Relaxed structures: Sr2SnO4

In Sr2SnO4, one Sn atom in 4 was replaced by Er or Lu. All runs used one cell of 28 atoms, in which the atoms and the lattice relaxed.

Sr2SnO4 (P42/ncm), relaxed in PBEsol+D3 (SIESTA):
{"group": "P4_2/ncm", "origin": 2, "cell": {"a": 5.82, "c": 12.333}, "sites": [["O", "4a", 0.25, 0.75, 0], ["O", "4e", 0.25, 0.25, 0.0337], ["O", "8i", 0.047, 0.047, 0.8352], ["Sn", "4d", 0, 0, 0], ["Sr", "8i", 0.0157, 0.0157, 0.3537]]}

Lu substituting for Sn in Sr2SnO4 (P42/ncm), 1 in 4, spin-polarized, relaxed in r2SCAN (VASP):
{"group": "C2/m", "cell": {"a": 8.269, "b": 8.284, "c": 12.496, "beta": 90.14}, "sites": [["Lu", "2a", 0, 0, 0], ["O", "4g", 0, 0.2557, 0], ["O", "4h", 0, 0.2506, 0.5], ["O", "4i", 0.0455, 0.5, 0.8351], ["O", "4i", 0.0487, 0, 0.1701], ["O", "4i", 0.244, 0.5, 0.0299], ["O", "4i", 0.2487, 0, 0.4738], ["O", "8j", 0.2498, 0.2906, 0.338], ["Sn", "2b", 0, 0.5, 0], ["Sn", "4f", 0.25, 0.25, 0.5], ["Sr", "4i", 0.0124, 0.5, 0.354], ["Sr", "4i", 0.0153, 0, 0.643], ["Sr", "8j", 0.2492, 0.2638, 0.8532]]}

Lu substituting for Sn in Sr2SnO4 (P42/ncm), 1 in 4, spin-polarized, relaxed in PBEsol (VASP):
{"group": "C2/m", "cell": {"a": 8.272, "b": 8.279, "c": 12.372, "beta": 90.08}, "sites": [["Lu", "2a", 0, 0, 0], ["O", "4g", 0, 0.2551, 0], ["O", "4h", 0, 0.251, 0.5], ["O", "4i", 0.0492, 0.5, 0.8342], ["O", "4i", 0.0542, 0, 0.1705], ["O", "4i", 0.2445, 0.5, 0.0327], ["O", "4i", 0.249, 0, 0.4696], ["O", "8j", 0.2498, 0.2959, 0.337], ["Sn", "2b", 0, 0.5, 0], ["Sn", "4f", 0.25, 0.25, 0.5], ["Sr", "4i", 0.0149, 0.5, 0.3544], ["Sr", "4i", 0.0168, 0, 0.6436], ["Sr", "8j", 0.2497, 0.2663, 0.8528]]}

Lu substituting for Sn in Sr2SnO4 (P42/ncm), 1 in 4, spin-polarized, relaxed in HSE06 (VASP):
{"group": "C2/m", "cell": {"a": 8.284, "b": 8.3, "c": 12.422, "beta": 90.18}, "sites": [["Lu", "2a", 0, 0, 0], ["O", "4g", 0, 0.2561, 0], ["O", "4h", 0, 0.2511, 0.5], ["O", "4i", 0.0486, 0, 0.171], ["O", "4i", 0.0493, 0.5, 0.835], ["O", "4i", 0.2437, 0.5, 0.0314], ["O", "4i", 0.2468, 0, 0.4725], ["O", "8j", 0.2499, 0.2932, 0.3383], ["Sn", "2b", 0, 0.5, 0], ["Sn", "4f", 0.25, 0.25, 0.5], ["Sr", "4i", 0.0136, 0.5, 0.3533], ["Sr", "4i", 0.019, 0, 0.6412], ["Sr", "8j", 0.2474, 0.2643, 0.8538]]}

Lu substituting for Sn in Sr2SnO4 (P42/ncm), 1 in 4, spin-polarized, relaxed in PBEsol+D3 (SIESTA):
{"group": "C2/m", "cell": {"a": 8.289, "b": 8.284, "c": 12.33, "beta": 90.11}, "sites": [["Lu", "2a", 0, 0, 0], ["O", "4g", 0, 0.2536, 0], ["O", "4h", 0, 0.2505, 0.5], ["O", "4i", 0.0513, 0.5, 0.8333], ["O", "4i", 0.0549, 0, 0.1699], ["O", "4i", 0.246, 0.5, 0.0334], ["O", "4i", 0.2493, 0, 0.4664], ["O", "8j", 0.2497, 0.2988, 0.3356], ["Sn", "2b", 0, 0.5, 0], ["Sn", "4f", 0.25, 0.25, 0.5], ["Sr", "4i", 0.0156, 0.5, 0.3546], ["Sr", "4i", 0.0174, 0, 0.6438], ["Sr", "8j", 0.2498, 0.2668, 0.8536]]}
